Relaxed structures: NaAgClBr

Biaxial strain was applied to NaAgClBr in the (0001) plane. Positive strain is tensile. The atoms and the rest of the lattice relaxed, so that the only stress is the imposed one.

NaAgClBr (R3m), -1.5% biaxial strain in the (0001) plane, relaxed in PBEsol (VASP):
{"group": "R3m", "cell": {"a": 3.996, "c": 19.494}, "sites": [["Ag", "3a", 0, 0, 0.4971], ["Br", "3a", 0, 0, 0.2451], ["Cl", "3a", 0, 0, 0.7519], ["Na", "3a", 0, 0, 0.0058]]}

NaAgClBr (R3m), -0.75% biaxial strain in the (0001) plane, relaxed in PBEsol (VASP):
{"group": "R3m", "cell": {"a": 4.026, "c": 19.305}, "sites": [["Ag", "3a", 0, 0, 0.4972], ["Br", "3a", 0, 0, 0.2448], ["Cl", "3a", 0, 0, 0.752], ["Na", "3a", 0, 0, 0.006]]}

NaAgClBr (R3m), +0.75% biaxial strain in the (0001) plane, relaxed in PBEsol (VASP):
{"group": "R3m", "cell": {"a": 4.087, "c": 18.933}, "sites": [["Ag", "3a", 0, 0, 0.5025], ["Br", "3a", 0, 0, 0.7558], ["Cl", "3a", 0, 0, 0.248], ["Na", "3a", 0, 0, 0.9937]]}

NaAgClBr (R3m), +1.5% biaxial strain in the (0001) plane, relaxed in PBEsol (VASP):
{"group": "R3m", "cell": {"a": 4.117, "c": 18.749}, "sites": [["Ag", "3a", 0, 0, 0.5023], ["Br", "3a", 0, 0, 0.7561], ["Cl", "3a", 0, 0, 0.248], ["Na", "3a", 0, 0, 0.9935]]}

NaAgClBr (R3m), +1.5% biaxial strain in the (0001) plane, other dimensions held, relaxed in PBEsol (VASP):
{"group": "R3m", "cell": {"a": 4.117, "c": 19.119}, "sites": [["Ag", "3a", 0, 0, 0.5021], ["Br", "3a", 0, 0, 0.7566], ["Cl", "3a", 0, 0, 0.2478], ["Na", "3a", 0, 0, 0.9935]]}
